Relaxed structures: HfWS5

Hydrostatic pressure was applied to HfWS5. The atoms and the lattice relaxed at each pressure.

HfWS5 (I4mm), at 1 GPa, relaxed in PBE (Quantum ESPRESSO):
{"group": "I4mm", "cell": {"a": 6.504, "c": 11.365}, "sites": [["Hf", "2a", 0, 0, 0.7989], ["S", "2a", 0, 0, 0.0077], ["S", "8c", 0.2435, 0.2435, 0.2479], ["W", "2a", 0, 0, 0.2018]]}

HfWS5 (I4mm), at 2 GPa, relaxed in PBE (Quantum ESPRESSO):
{"group": "I4mm", "cell": {"a": 6.503, "c": 11.137}, "sites": [["Hf", "2a", 0, 0, 0.7953], ["S", "2a", 0, 0, 0.0066], ["S", "8c", 0.2432, 0.2432, 0.2486], ["W", "2a", 0, 0, 0.2035]]}

HfWS5 (I4mm), at 3 GPa, relaxed in PBE (Quantum ESPRESSO):
{"group": "I4mm", "cell": {"a": 6.511, "c": 10.849}, "sites": [["Hf", "2a", 0, 0, 0.7898], ["S", "2a", 0, 0, 0.0051], ["S", "8c", 0.2429, 0.2429, 0.2498], ["W", "2a", 0, 0, 0.2059]]}
